Relaxed structures: Ta5Mo3

Films of Ta5Mo3 with (110) faces were cut to different thicknesses. Each has the bulk's composition, and bare surfaces. The in-plane lattice was held at the bulk's, and all atoms relaxed.

The (110) surface of Ta5Mo3 (P4/mmm), 4.5 Å film, relaxed in r2SCAN:
16
Lattice="13.0275 0 0 0 4.5643 0 0 0 15.2702" pbc="T T F"
Mo 1.635 0 6.557
Ta 4.975 0 6.632
Ta 8.053 0 6.632
Mo 11.392 0 6.557
Ta 0 2.282 6.625
Ta 3.108 2.282 6.583
Mo 6.514 2.282 6.551
Ta 9.92 2.282 6.583
Ta 0 0 8.645
Ta 4.975 2.282 8.638
Ta 8.053 2.282 8.638
Ta 3.108 0 8.687
Mo 6.514 0 8.72
Ta 9.92 0 8.687
Mo 1.635 2.282 8.713
Mo 11.392 2.282 8.713

The (110) surface of Ta5Mo3 (P4/mmm), 4.5 Å film, relaxed in PBEsol:
16
Lattice="12.933 0 0 0 4.5345 0 0 0 15.2702" pbc="T T F"
Mo 1.624 0 6.572
Ta 4.929 0 6.627
Ta 8.004 0 6.627
Mo 11.309 0 6.572
Ta 0 2.267 6.623
Ta 3.098 2.267 6.576
Mo 6.467 2.267 6.566
Ta 9.835 2.267 6.576
Ta 0 0 8.647
Ta 4.929 2.267 8.643
Ta 8.004 2.267 8.643
Ta 3.098 0 8.694
Mo 6.467 0 8.704
Ta 9.835 0 8.694
Mo 1.624 2.267 8.698
Mo 11.309 2.267 8.698

The (110) surface of Ta5Mo3 (P4/mmm), 6.8 Å film, relaxed in r2SCAN:
24
Lattice="13.0275 0 0 0 4.5643 0 0 0 17.5404" pbc="T T F"
Mo 1.639 0 6.527
Mo 11.388 0 6.527
Ta 3.133 2.282 6.535
Mo 6.514 2.282 6.525
Ta 9.895 2.282 6.535
Ta 4.972 0 6.561
Ta 8.056 0 6.561
Ta 0 2.282 6.587
Ta 0 0 8.77
Ta 3.174 0 8.77
Mo 6.514 0 8.77
Ta 9.853 0 8.77
Mo 1.636 2.282 8.77
Ta 4.93 2.282 8.77
Ta 8.098 2.282 8.77
Mo 11.391 2.282 8.77
Mo 1.639 0 11.013
Ta 4.972 0 10.98
Ta 8.056 0 10.98
Mo 11.388 0 11.013
Ta 0 2.282 10.953
Ta 3.133 2.282 11.005
Mo 6.514 2.282 11.015
Ta 9.895 2.282 11.005

The (110) surface of Ta5Mo3 (P4/mmm), 6.8 Å film, relaxed in PBEsol:
24
Lattice="12.933 0 0 0 4.5345 0 0 0 17.5404" pbc="T T F"
Ta 3.121 2.267 6.545
Mo 6.467 2.267 6.549
Ta 9.812 2.267 6.545
Mo 1.627 0 6.551
Ta 4.928 0 6.567
Ta 8.006 0 6.567
Mo 11.306 0 6.551
Ta 0 2.267 6.593
Ta 0 0 8.77
Ta 3.156 0 8.77
Mo 6.467 0 8.77
Ta 9.777 0 8.77
Mo 1.625 2.267 8.77
Ta 4.892 2.267 8.77
Ta 8.041 2.267 8.77
Mo 11.308 2.267 8.77
Ta 0 2.267 10.948
Mo 1.627 0 10.989
Ta 4.928 0 10.973
Ta 8.006 0 10.973
Mo 11.306 0 10.989
Ta 3.121 2.267 10.995
Mo 6.467 2.267 10.992
Ta 9.812 2.267 10.995

The (110) surface of Ta5Mo3 (P4/mmm), 9.1 Å film, relaxed in r2SCAN:
32
Lattice="13.0275 0 0 0 4.5643 0 0 0 19.8106" pbc="T T F"
Mo 1.631 0 6.52
Mo 11.396 0 6.52
Mo 6.514 2.282 6.527
Ta 4.974 0 6.584
Ta 8.053 0 6.584
Ta 0 2.282 6.607
Ta 3.121 2.282 6.567
Ta 9.907 2.282 6.567
Ta 4.93 2.282 8.746
Ta 8.098 2.282 8.746
Ta 0 0 8.751
Ta 3.175 0 8.754
Mo 6.514 0 8.763
Ta 9.853 0 8.754
Mo 1.624 2.282 8.762
Mo 11.403 2.282 8.762
Mo 1.624 0 11.048
Mo 11.403 0 11.048
Mo 6.514 2.282 11.048
Ta 4.93 0 11.064
Ta 8.098 0 11.064
Ta 0 2.282 11.059
Ta 3.175 2.282 11.057
Ta 9.853 2.282 11.057
Ta 0 0 13.204
Ta 3.121 0 13.243
Ta 9.907 0 13.243
Ta 4.974 2.282 13.227
Ta 8.053 2.282 13.227
Mo 6.514 0 13.283
Mo 1.631 2.282 13.291
Mo 11.396 2.282 13.291

The (110) surface of Ta5Mo3 (P4/mmm), 9.1 Å film, relaxed in PBEsol:
32
Lattice="12.933 0 0 0 4.5345 0 0 0 19.8106" pbc="T T F"
Mo 1.616 0 6.552
Ta 4.929 0 6.591
Ta 8.004 0 6.591
Mo 11.317 0 6.552
Ta 0 2.267 6.619
Ta 3.112 2.267 6.576
Mo 6.467 2.267 6.557
Ta 9.821 2.267 6.576
Ta 0 0 8.759
Ta 3.157 0 8.759
Mo 6.467 0 8.768
Ta 9.776 0 8.759
Mo 1.615 2.267 8.768
Ta 4.892 2.267 8.753
Ta 8.041 2.267 8.753
Mo 11.318 2.267 8.768
Mo 1.615 0 11.042
Mo 11.318 0 11.042
Mo 6.467 2.267 11.043
Ta 4.892 0 11.057
Ta 8.041 0 11.057
Ta 0 2.267 11.051
Ta 3.157 2.267 11.051
Ta 9.776 2.267 11.051
Ta 0 0 13.191
Ta 3.112 0 13.235
Ta 9.821 0 13.235
Ta 4.929 2.267 13.22
Ta 8.004 2.267 13.22
Mo 6.467 0 13.253
Mo 1.616 2.267 13.258
Mo 11.317 2.267 13.258

The (110) surface of Ta5Mo3 (P4/mmm), 11.4 Å film, relaxed in r2SCAN:
40
Lattice="13.0275 0 0 0 4.5643 0 0 0 22.0808" pbc="T T F"
Mo 1.637 0 6.505
Mo 11.391 0 6.505
Mo 6.514 2.282 6.506
Ta 4.973 0 6.566
Ta 8.055 0 6.566
Ta 0 2.282 6.592
Ta 3.121 2.282 6.555
Ta 9.907 2.282 6.555
Mo 6.514 0 8.746
Ta 0 0 8.759
Ta 3.17 0 8.758
Ta 9.857 0 8.758
Mo 1.623 2.282 8.751
Ta 4.937 2.282 8.751
Ta 8.091 2.282 8.751
Mo 11.405 2.282 8.751
Mo 1.628 0 11.04
Ta 4.945 0 11.04
Ta 8.082 0 11.04
Mo 11.4 0 11.04
Ta 0 2.282 11.04
Ta 3.166 2.282 11.04
Mo 6.514 2.282 11.04
Ta 9.861 2.282 11.04
Ta 0 0 13.321
Ta 3.17 0 13.323
Mo 6.514 0 13.335
Ta 9.857 0 13.323
Mo 1.623 2.282 13.33
Ta 4.937 2.282 13.33
Ta 8.091 2.282 13.33
Mo 11.405 2.282 13.33
Ta 4.973 0 15.514
Ta 8.055 0 15.514
Ta 0 2.282 15.489
Ta 3.121 2.282 15.525
Ta 9.907 2.282 15.525
Mo 1.637 0 15.576
Mo 11.391 0 15.576
Mo 6.514 2.282 15.575

The (110) surface of Ta5Mo3 (P4/mmm), 11.4 Å film, relaxed in PBEsol:
40
Lattice="12.933 0 0 0 4.5345 0 0 0 22.0808" pbc="T T F"
Mo 1.622 0 6.544
Mo 11.311 0 6.544
Mo 6.467 2.267 6.543
Ta 4.929 0 6.579
Ta 8.004 0 6.579
Ta 0 2.267 6.61
Ta 3.111 2.267 6.571
Ta 9.822 2.267 6.571
Ta 0 0 8.773
Ta 3.156 0 8.769
Mo 6.467 0 8.759
Ta 9.777 0 8.769
Mo 1.613 2.267 8.765
Ta 4.896 2.267 8.764
Ta 8.037 2.267 8.764
Mo 11.32 2.267 8.765
Mo 1.616 0 11.04
Ta 4.904 0 11.04
Ta 8.029 0 11.04
Mo 11.317 0 11.04
Ta 0 2.267 11.04
Ta 3.151 2.267 11.04
Mo 6.467 2.267 11.04
Ta 9.782 2.267 11.04
Ta 0 0 13.308
Ta 3.156 0 13.311
Mo 6.467 0 13.322
Ta 9.777 0 13.311
Mo 1.613 2.267 13.316
Ta 4.896 2.267 13.317
Ta 8.037 2.267 13.317
Mo 11.32 2.267 13.316
Mo 1.622 0 15.537
Ta 4.929 0 15.502
Ta 8.004 0 15.502
Mo 11.311 0 15.537
Ta 0 2.267 15.471
Ta 3.111 2.267 15.51
Mo 6.467 2.267 15.538
Ta 9.822 2.267 15.51
